Computed properties of AgPd5InSb (I4mm)

This crystal was derived from Au6InSb (I4/mmm) by replacing Au by Ag, then replacing 83.3% of the Ag by Pd in an ordered pattern.

The geometry is from r2SCAN (our DFT code, 500 eV cutoff) under symmetry constraints. Values from the hybrid HSE06 (our DFT code), PBEsol (our DFT code) and the machine-learned potential PET-OMAD-S follow a separate relaxation.

Computing times, on virtual CPUs of a shared AMD EPYC server
Method | k-points | One run
r2SCAN (our DFT code) | 7×7×7 | 98 s on 1 CPU
r2SCAN (VASP) | 7×7×7 | not given
PBEsol (our DFT code) | 7×7×7 | 42 s on 1 CPU
r2SCAN+SOC (our DFT code) | 7×7×7 | 5 min on 4 CPUs
MS-PBEl (VASP) | 7×7×7 | not given
HSE06 (our DFT code) | 6×6×6 | 68 s on 6 CPUs
PET-OMAD-S | n/a | 1.4 s on 1 CPU
One run is the wall time to compute the 8-atom cell from scratch, at fixed geometry with those k-points, plus any analysis of its bands, orbitals and charges, which differs between methods.

A machine-learned potential finds that this structure, once disturbed, distorts and gains at least 8 meV per atom. HSE06 tends to make a metal's bands too wide and its moments too large, so a GGA is often nearer to measurement. The density of states is a broadened average over interpolated bands, and can be 20% or more from the value at the Fermi level itself.

The crystal is tetragonal (I4mm). Its primitive cell in POSCAR format:
AgPd5InSb
1.0
-4.8059 0 0
0 4.8059 0
2.403 -2.403 -5.7793
In Sb Pd Ag
1 1 5 1
Direct
0.9946 0.9946 0.9893
0.5072 0.5072 0.0143
0.7497 0.7497 0.4993
0.877 0.377 0.7541
0.1229 0.6229 0.2459
0.377 0.877 0.7541
0.6229 0.1229 0.2459
0.2486 0.2486 0.4971

Method | Formation energy (eV/atom) | Volume per atom (Å³) | Density of states within 0.4 eV of E_F (states/eV per atom)
r2SCAN | −0.317 | 16.69 | 0.40
HSE06 | −0.470 | 16.67 | 0.30
PBEsol | −0.304 | 16.28 | 0.44
PET-OMAD-S | −0.306 | 16.24 | n/a

It has no band gap in r2SCAN. It has none in HSE06 either.

At 0 K, PBEsol finds a vibration that is very soft or unstable.